Relaxed structures: IrRh3

In IrRh3, every Ir atom was replaced by Cu, Ru or Pd. Each began in the structure of IrRh3, and the atoms and the lattice relaxed within its symmetry.

IrRh3 (P4/mmm), relaxed in r2SCAN (our DFT code):
{"group": "P4/mmm", "cell": {"a": 2.695, "c": 7.62}, "sites": [["Ir", "1b", 0, 0, 0.5], ["Rh", "1a", 0, 0, 0], ["Rh", "2h", 0.5, 0.5, 0.2512]]}

IrRh3 (P4/mmm), relaxed in PBEsol (our DFT code):
{"group": "P4/mmm", "cell": {"a": 2.682, "c": 7.582}, "sites": [["Ir", "1b", 0, 0, 0.5], ["Rh", "1a", 0, 0, 0], ["Rh", "2h", 0.5, 0.5, 0.2509]]}

IrRh3 (P4/mmm), relaxed in LDA (SIESTA):
{"group": "P4/mmm", "cell": {"a": 2.666, "c": 7.533}, "sites": [["Ir", "1b", 0, 0, 0.5], ["Rh", "1a", 0, 0, 0], ["Rh", "2h", 0.5, 0.5, 0.2509]]}

CuRh3 (P4/mmm), relaxed in LDA (SIESTA):
{"group": "P4/mmm", "cell": {"a": 2.66, "c": 7.212}, "sites": [["Cu", "1b", 0, 0, 0.5], ["Rh", "1a", 0, 0, 0], ["Rh", "2h", 0.5, 0.5, 0.2543]]}

RuRh3 (P4/mmm), relaxed in LDA (SIESTA):
{"group": "P4/mmm", "cell": {"a": 2.653, "c": 7.524}, "sites": [["Rh", "1a", 0, 0, 0], ["Rh", "2h", 0.5, 0.5, 0.2533], ["Ru", "1b", 0, 0, 0.5]]}

PdRh3 (P4/mmm), relaxed in LDA (SIESTA):
{"group": "P4/mmm", "cell": {"a": 2.668, "c": 7.57}, "sites": [["Pd", "1b", 0, 0, 0.5], ["Rh", "1a", 0, 0, 0], ["Rh", "2h", 0.5, 0.5, 0.2425]]}

CuRh3 (P4/mmm), held on the lattice of IrRh3, relaxed in r2SCAN (our DFT code):
{"group": "P4/mmm", "cell": {"a": 2.695, "c": 7.62}, "sites": [["Cu", "1b", 0, 0, 0.5], ["Rh", "1a", 0, 0, 0], ["Rh", "2h", 0.5, 0.5, 0.2497]]}

CuRh3 (P4/mmm), held on the lattice of IrRh3, relaxed in PBEsol (our DFT code):
{"group": "P4/mmm", "cell": {"a": 2.682, "c": 7.582}, "sites": [["Cu", "1b", 0, 0, 0.5], ["Rh", "1a", 0, 0, 0], ["Rh", "2h", 0.5, 0.5, 0.2494]]}

CuRh3 (P4/mmm), held on the lattice of IrRh3, relaxed in LDA (SIESTA):
{"group": "P4/mmm", "cell": {"a": 2.666, "c": 7.531}, "sites": [["Cu", "1b", 0, 0, 0.5], ["Rh", "1a", 0, 0, 0], ["Rh", "2h", 0.5, 0.5, 0.2499]]}
